Relaxed structures: HfZrTi2O8

In HfZrTi2O8, every Ti atom was replaced by Si or Mo. Each began in the structure of HfZrTi2O8, and the atoms and the lattice relaxed within its symmetry.

HfZrTi2O8 (Pm), unstable to distortion according to a learned potential, relaxed in PBE:
{"group": "Pm", "cell": {"a": 6.17, "b": 3.649, "c": 6.877, "beta": 111.63}, "sites": [["Hf", "1b", 0.476, 0.5, 0.9584], ["O", "1a", 0.0958, 0, 0.2732], ["O", "1a", 0.1681, 0, 0.8665], ["O", "1a", 0.6278, 0, 0.0374], ["O", "1a", 0.6749, 0, 0.5787], ["O", "1b", 0.3327, 0.5, 0.6351], ["O", "1b", 0.4059, 0.5, 0.2261], ["O", "1b", 0.8234, 0.5, 0.9226], ["O", "1b", 0.8712, 0.5, 0.4616], ["Ti", "1a", 0.9365, 0, 0.0047], ["Ti", "1b", 0.5628, 0.5, 0.4946], ["Zr", "1a", 0.0249, 0, 0.5409]]}

HfZrSi2O8 (Pm), relaxed in PBE:
{"group": "Pm", "cell": {"a": 5.436, "b": 3.634, "c": 6.891, "beta": 102.01}, "sites": [["Hf", "1b", 0.481, 0.5, 0.9449], ["O", "1a", 0.0445, 0, 0.2787], ["O", "1a", 0.1697, 0, 0.8918], ["O", "1a", 0.6088, 0, 0.479], ["O", "1a", 0.6422, 0, 0.9151], ["O", "1b", 0.3334, 0.5, 0.6112], ["O", "1b", 0.455, 0.5, 0.2207], ["O", "1b", 0.8565, 0.5, 0.5852], ["O", "1b", 0.8895, 0.5, 0.0204], ["Si", "1a", 0.9518, 0, 0.0358], ["Si", "1b", 0.5476, 0.5, 0.4631], ["Zr", "1a", 0.0198, 0, 0.5543]]}

HfZrSi2O8 (Pm), held on the lattice of HfZrTi2O8, relaxed in PBE:
{"group": "Pm", "cell": {"a": 6.17, "b": 3.649, "c": 6.877, "beta": 111.63}, "sites": [["Hf", "1b", 0.4981, 0.5, 0.9537], ["O", "1a", 0.0552, 0, 0.2777], ["O", "1a", 0.133, 0, 0.8827], ["O", "1a", 0.6303, 0, 0.5211], ["O", "1a", 0.6392, 0, 0.9698], ["O", "1b", 0.3678, 0.5, 0.6192], ["O", "1b", 0.446, 0.5, 0.2215], ["O", "1b", 0.8599, 0.5, 0.5316], ["O", "1b", 0.8679, 0.5, 0.9787], ["Si", "1a", 0.9451, 0, 0.0205], ["Si", "1b", 0.5541, 0.5, 0.4782], ["Zr", "1a", 0.0034, 0, 0.5453]]}
